Magnetic moments of Ba2Cu2CrO5 (Immm)

The starting structure is that of Sr2Cu3O5 (Immm), with the Cu on one of its sites replaced by Cr, and Sr replaced by Ba.

Method
VASP relaxed the atoms and the lattice in PBE+U, with PBE PAW potentials (O, Cr_pv, Cu, Ba_sv_GW), a 520 eV cutoff, Gaussian smearing of 0.05 eV, U = 3.7 eV on Cr d and 4×4×4 k-points along the computed cell's own vectors. r2SCAN was run once at that geometry, with no U, from the same starting spins. Its potential for Cr has the 3p shell in the core. The spins are collinear and spin–orbit coupling is left out, so no moment has an orbital part. An atom's moment is the part within a sphere round it, so the atoms' moments needn't add up to the cell's. In a test, such moments on V to Ni lay typically 0.2 to 0.4 μB from measured ordered moments. In a test, a search of spin orders like the one below ended with antiparallel spins for three in four known antiferromagnets, and with parallel ones for seven in eight ferromagnets.

Computing times, on virtual CPUs of a shared server
Method | k-points | Work | Runs | Total CPU time
PBE+U (VASP) | 4×4×4 | 1 cell of 20 atoms, relaxed | 12 | 7.9 h
r2SCAN (VASP) | 4×4×4 | 1 cell of 20 atoms, fixed geometry | 1 | 5.1 h
A total includes any relaxation, mostly from another method's geometry, and further runs for band edges, spin states, other properties or references, whose cells and meshes can differ.

In a metal, r2SCAN tends to overstate moments. The PBE+U formation energy is against the pure elements, each relaxed by the same method but with no U on Cr. It includes the fitted corrections of Wang et al. (2021) that the Materials Project uses: −0.687 eV for each O and −1.999 eV for each Cr. In a test on known compounds, such values lay typically 0.05 eV per atom from measured enthalpies, and over 0.18 in one case of ten. It doesn't show whether the crystal is stable against other compounds.

Structure
The crystal is orthorhombic (Immm). Its 20-atom cell in fractional coordinates:
a, b, c = 5.528, 5.528, 9.915 Å; α, β, γ = 88.93°, 106.19°, 93.85°
O 0.1053 0 0.2106
O 0.8947 0 0.7894
O 0.75 0.25 0
O 0.5069 0.25 0.5137
O 0.4931 0.75 0.4863
O 0.6053 0.5 0.2106
O 0.3947 0.5 0.7894
O 0.25 0.75 0
O 0.0069 0.75 0.5137
O 0.9931 0.25 0.4863
Cr 0 0 0
Cr 0.5 0.5 0
Cu 0.779 0 0.558
Cu 0.221 0 0.442
Cu 0.279 0.5 0.558
Cu 0.721 0.5 0.442
Ba 0.3872 0 0.7743
Ba 0.6128 0 0.2257
Ba 0.8872 0.5 0.7743
Ba 0.1128 0.5 0.2257

Spin moments in μB, in the same order of atoms:
PBE+U: −0.05 −0.05 0.00 0.00 0.00 0.05 0.05 0.00 0.00 0.00 3.43 −3.44 −0.03 −0.03 0.03 0.03 0.00 0.00 0.00 0.00
r2SCAN: 0.02 0.02 0.00 0.00 0.00 −0.02 −0.02 0.00 0.00 0.00 −3.29 3.30 −0.41 −0.41 0.41 0.41 0.00 0.00 0.00 0.00

Results
Property | Method and value
Net spin moment of the 20-atom cell | PBE+U gives 0.00 μB, r2SCAN gives 0.01 μB
Formation energy | PBE+U gives −1.925 eV/atom
Volume | PBE+U gives 14.51 Å³ per atom

In PBE+U the state given has antiparallel spins that cancel, and no gap or one of under 0.1 eV. Its spins started with sizes of 4 μB on Cr. The cell was doubled to hold this order. The crystal was first relaxed from a start with parallel spins, and two other patterns of signs were then tried at that geometry. The lower lay 49 meV per atom of Cr below the first state, so it was relaxed in its turn and is the one given. The first had parallel spins, with a net moment of 7.27 μB for this cell. An order that wasn't tried may lie lower. The relaxation kept the symmetry of the atoms and their starting spins. Any distortions of under 0.02 Å were then averaged out.